Crystal record: CrGe4 (Im-3m)

CrGe4 was built from CrGa4 (Im-3m) by replacing Ga by Al, then replacing Al by Ge.

Our DFT code relaxed the cell in r2SCAN, with our DFT code's soft PAW datasets, plane waves to 500 eV, Gaussian smearing of 0.1 eV. A copy was also relaxed with the hybrid HSE06 (our DFT code) and PBEsol (our DFT code).

Computing times, on virtual CPUs of a shared AMD EPYC server
Method | k-points | One run
r2SCAN (our DFT code) | 9×9×9 | 33 s on 1 CPU
PBEsol (our DFT code) | 9×9×9 | 25 s on 1 CPU
LAK (VASP) | 9×9×9 | not given
HSE06 (our DFT code) | 9×9×9 | 34 s on 12 CPUs
HISS (our DFT code) | 9×9×9 | 32 s on 12 CPUs
PBEsol+DMFT (w2dynamics) | 12×12×12 | not given
One run is the wall time to compute the 5-atom cell from scratch, at fixed geometry with those k-points, plus any analysis of its bands, orbitals and charges, which differs between methods. DMFT's k-points and times are for primitive cells, which can have fewer atoms, and one run covers its bands and all the iterations of its loop.

A machine-learned potential finds that this structure, once disturbed, distorts and gains at least 47 meV per atom. r2SCAN tends to overstate a metal's moments. HSE06 tends to make a metal's bands too wide and its moments too large, so a GGA is often nearer to measurement. Bulk CrGe4 was computed with parallel spins. At its relaxed geometry under PBEsol, the lower of two antiparallel starts ends within 15 meV per magnetic atom, so the true order is left open. That test may not hold for r2SCAN, which finds much larger moments.

The crystal is cubic (Im-3m). Its primitive cell in extended XYZ format, in Å:
5
Lattice="-2.8453 2.8453 2.8453 2.8453 -2.8453 2.8453 2.8453 2.8453 -2.8453" pbc="T T T"
Cr 0 0 0
Ge 1.423 1.423 1.423
Ge -1.423 1.423 1.423
Ge 1.423 1.423 -1.423
Ge 1.423 -1.423 1.423

Method | Formation energy (eV/atom) | Spin moment per atom (μB) | Volume per atom (Å³) | Bulk modulus (GPa)
r2SCAN | 0.287 | 0.46 | 18.43 | n/a
HSE06 | 0.333 | 0.54 | 18.66 | 69
PBEsol | 0.178 | 0.31 | 17.70 | 93

It has no band gap in r2SCAN, and the states at the Fermi level are mainly Ge p and Cr d. It has none in HSE06 or HISS either. Dynamical mean-field theory (PBEsol+DMFT in w2dynamics; U = 4.5 eV and J = 0.7 eV on Cr d) describes the paramagnet at 600 K. Such results depend on U and J. The paramagnet is a bad metal, in which d electrons of Cr scatter too strongly to form quasiparticles, so it has no mass enhancement. It has unscreened d moments of up to 1.4 μB.

At 0 K, r2SCAN finds it unstable, with imaginary vibration at the zone centre (down to 64i cm⁻¹). In r2SCAN it is unstable against its elements.